Relaxed structures: Mg2H2SiO5

In Mg2H2SiO5, every Si atom was replaced by Ge or Sn. Each began in the structure of Mg2H2SiO5, and the atoms and the lattice relaxed within its symmetry.

Mg2H2GeO5 (Imm2), held on the lattice of Mg2H2SiO5, relaxed in PBEsol (VASP) (doubtful):
{"group": "Imm2", "cell": {"a": 8.502, "b": 10.793, "c": 5.043}, "sites": [["Ge", "4d", 0, 0.1481, 0.5066], ["H", "4c", 0.0886, 0.5, 0.1658], ["H", "4c", 0.11, 0.5, 0.6815], ["Mg", "8e", 0.2053, 0.1548, 0.9933], ["O", "2a", 0, 0, 0.6627], ["O", "2b", 0, 0.5, 0.0387], ["O", "4c", 0.1836, 0.5, 0.5315], ["O", "4d", 0, 0.1507, 0.1636], ["O", "8e", 0.172, 0.2111, 0.6334]]}
